Crystal record: Hf5Nb3N8 (P2/m)

The starting structure is that of HfN (Fm-3m), with 3/8 of the Hf replaced by Nb in one ordered arrangement.

Structure relaxed by PBE in the program VASP. Relaxed separately: the machine-learned potential PET-OMAD-S.

Computing times, on virtual CPUs of a shared server
Method | k-points | One run
PBE (VASP) | 5×7×5 | 3.7 min on 4 CPUs
PET-OMAD-S | n/a | under 1 s on 1 CPU
One run is the wall time to compute the 16-atom cell from scratch, at fixed geometry with those k-points, plus any analysis of its bands, orbitals and charges, which differs between methods.

The density of states is a broadened average over interpolated bands, and can be 20% or more from the value at the Fermi level itself. The k-mesh alone can make changes of about 3% in the density of states, so its trend here is hardly resolved.

Monoclinic, P2/m (No. 10), with a = 6.427 Å, b = 4.484 Å, c = 7.077 Å, β = 116.8°
N 1e (1/2, 1/2, 0), 1b (0, 1/2, 0), 2m (0.385, 0, 0.255), 2n (0.265, 1/2, 0.503), 2m (0.133, 0, 0.750)
Nb 1a (0, 0, 0), 2n (0.113, 1/2, 0.729)
Hf 1d (1/2, 0, 0), 2m (0.238, 0, 0.487), 2n (0.364, 1/2, 0.239)

At 0 K, PET-OMAD-S finds it unstable, with imaginary vibration at the zone centre (down to 81i cm⁻¹).

Method | Formation energy (eV/atom) | Volume per atom (Å³) | Bulk modulus (GPa) | Density of states within 0.4 eV of E_F (states/eV per atom)
PBE | −1.504 | 11.38 | n/a | 0.32
PET-OMAD-S | −1.674 | 11.09 | 265 | n/a

It has no band gap in PBE, and the states at the Fermi level are mainly Nb d and Hf d.